Relaxed structures: NbVO5

The amount of N in NbVO5 was varied, by putting it in place of one O atom (site 3 of 5) in cells of 42, 28 and 14 atoms. In each cell the atoms and the lattice relaxed.

N substituting for O (site 3 of 5) in NbVO5 (Cc), 3.33% N, spin-polarized, relaxed in PBEsol:
42
Lattice="-1.3392 -4.7766 5.3154 4.8474 2.4013 5.289 -6.1726 7.1658 0.0423" pbc="T T T"
O -0.402 -0.552 1.34
V -2.124 3.617 1.415
Nb -4.798 6.014 1.413
O -2.965 5.035 1.985
O 0.793 2.099 2.472
O -5.427 4.48 2.527
O -2.043 2.653 2.721
O -4.403 2.01 3.368
O -4.412 6.784 3.391
O -1.065 0.551 3.976
Nb 0.691 1.148 4.031
O -1.081 5.338 3.998
V -2.808 1.152 4.061
Nb -5.483 3.537 4.085
V -2.801 5.941 4.086
O -3.632 -0.256 4.628
O 2.563 2.143 4.602
O -3.621 4.524 4.682
O 0.068 -2.07 5.127
O 0.082 2.69 5.141
O 0.08 7.475 5.147
O -2.74 -2.633 5.371
O -2.693 2.1 5.374
O -2.702 6.91 5.388
O 1.115 0.392 5.985
O -5.074 2.757 6.025
O 1.093 5.172 6
Nb 0.031 -1.114 6.677
O -1.765 -0.542 6.668
V 2.732 1.252 6.693
V -3.428 3.595 6.718
Nb 0.044 3.649 6.693
O -1.732 4.248 6.669
N 1.857 -2.138 7.313
O 1.893 2.661 7.255
O -0.588 2.109 7.796
O 2.798 0.278 7.996
O -3.414 2.649 8.05
O 0.415 -0.351 8.664
Nb -0.649 1.156 9.347
V 2.043 -1.217 9.352
O -2.399 5.35 9.35

N substituting for O (site 3 of 5) in NbVO5 (Cc), 5% N, spin-polarized, relaxed in PBEsol:
28
Lattice="6.1831 -2.3834 -0.031 -1.3243 4.7878 5.3242 -1.3379 -4.7811 5.3148" pbc="T T T"
O 5.78 -2.926 1.301
Nb 1.366 -1.143 1.367
O 3.224 -2.131 1.939
O 0.75 -2.677 2.482
O 4.109 0.239 2.693
O 1.766 -0.382 3.344
Nb 0.686 -3.628 4.04
O 5.114 -1.825 3.954
V 3.378 -1.219 4.045
Nb 0.696 1.148 4.03
O 2.552 -2.627 4.63
O 2.568 2.137 4.605
O 0.062 -2.062 5.13
O 0.088 2.682 5.142
O 3.457 -5.029 5.32
O 3.483 -0.254 5.347
O 1.082 -4.406 5.986
O 1.126 0.39 5.985
V 2.763 -3.594 6.678
O 4.423 -2.922 6.66
Nb 0.056 -1.116 6.682
V 2.74 1.256 6.694
N 1.854 -2.141 7.311
O -0.538 -2.682 7.79
O 2.813 0.275 7.989
O 0.427 -0.347 8.667
O 3.783 -1.821 9.298
V 2.051 -1.236 9.338

N substituting for O (site 3 of 5) in NbVO5 (Cc), 10% N, spin-polarized, relaxed in PBEsol:
14
Lattice="0.0147 4.7992 0.007 1.3221 -0.0037 -5.3129 -6.2098 -2.4187 0.0107" pbc="T T T"
O -0.059 2.148 -5.287
O -2.433 2.762 -4.631
Nb -3.473 1.256 -3.935
V -0.736 3.585 -3.931
O 0.912 4.258 -3.933
N -1.685 0.223 -3.302
O -4.064 -0.305 -2.818
O -0.741 2.607 -2.621
O -3.111 2.024 -1.937
Nb -4.185 -1.262 -1.259
O 0.264 0.564 -1.319
V -1.48 1.147 -1.271
O -2.305 -0.251 -0.664
O -4.805 0.3 -0.17
